Relaxed structures: Ta8Ru

Films of Ta8Ru were cut with (100) or (110) faces. Each has the bulk's composition, and bare surfaces. The in-plane lattice was held at the bulk's, and all atoms relaxed.

Ta8Ru (I4/mmm), relaxed in r2SCAN+SOC:
{"group": "I4/mmm", "cell": {"a": 9.836, "c": 3.243}, "sites": [["Ru", "2a", 0, 0, 0], ["Ta", "8h", 0.1629, 0.1629, 0.5], ["Ta", "8i", 0, 0.3334, 0]]}

The (100) surface of Ta8Ru (I4/mmm), 9.7 Å film, relaxed in r2SCAN:
18
Lattice="9.8333 0 0 0 3.2455 0 0 0 21.1349" pbc="T T F"
Ta 0 0 6.617
Ta 3.483 0 6.662
Ta 6.35 0 6.662
Ta 1.694 1.623 8.032
Ta 8.139 1.623 8.032
Ru 4.917 1.623 8.214
Ta 0 0 9.613
Ta 3.299 0 9.742
Ta 6.534 0 9.742
Ta 1.618 1.623 11.393
Ta 8.216 1.623 11.393
Ta 4.917 1.623 11.522
Ru 0 0 12.921
Ta 3.222 0 13.103
Ta 6.611 0 13.103
Ta 1.434 1.623 14.473
Ta 4.917 1.623 14.518
Ta 8.399 1.623 14.473

The (100) surface of Ta8Ru (I4/mmm), 9.7 Å film, relaxed in PBEsol:
18
Lattice="9.7482 0 0 0 3.2376 0 0 0 21.1349" pbc="T T F"
Ta 0 0 6.635
Ta 3.453 0 6.681
Ta 6.295 0 6.681
Ta 1.677 1.619 8.054
Ta 8.071 1.619 8.054
Ru 4.874 1.619 8.236
Ta 0 0 9.632
Ta 3.271 0 9.743
Ta 6.477 0 9.743
Ta 1.603 1.619 11.392
Ta 8.145 1.619 11.392
Ta 4.874 1.619 11.503
Ru 0 0 12.899
Ta 3.197 0 13.081
Ta 6.551 0 13.081
Ta 1.421 1.619 14.454
Ta 4.874 1.619 14.499
Ta 8.328 1.619 14.454

The (100) surface of Ta8Ru (I4/mmm), 9.7 Å film, relaxed in r2SCAN+SOC:
18
Lattice="9.836 0 0 0 3.2429 0 0 0 21.1349" pbc="T T F"
Ta 0 0 6.607
Ta 3.478 0 6.664
Ta 6.357 0 6.664
Ta 1.69 1.621 8.034
Ta 8.146 1.621 8.034
Ru 4.918 1.621 8.209
Ta 0 0 9.616
Ta 3.303 0 9.742
Ta 6.533 0 9.742
Ta 1.615 1.621 11.393
Ta 8.221 1.621 11.393
Ta 4.918 1.621 11.518
Ru 0 0 12.926
Ta 3.228 0 13.101
Ta 6.608 0 13.101
Ta 1.439 1.621 14.471
Ta 4.918 1.621 14.528
Ta 8.396 1.621 14.471

The (110) surface of Ta8Ru (I4/mmm), 13.8 Å film, relaxed in r2SCAN+SOC:
18
Lattice="3.2429 0 0 -1.6214 6.9551 0 0 0 24.4803" pbc="T T F"
Ta 1.621 2.34 6.502
Ta 0 4.615 6.502
Ta 0 0 6.631
Ru 1.621 0 8.774
Ta 0 2.275 8.761
Ta 1.621 4.68 8.761
Ta 0 0 11.042
Ta 1.621 2.313 11.082
Ta 0 4.642 11.082
Ta 1.621 0 13.439
Ta 0 2.313 13.398
Ta 1.621 4.642 13.398
Ru 0 0 15.706
Ta 1.621 2.275 15.719
Ta 0 4.68 15.719
Ta 1.621 0 17.849
Ta 0 2.34 17.979
Ta 1.621 4.615 17.979
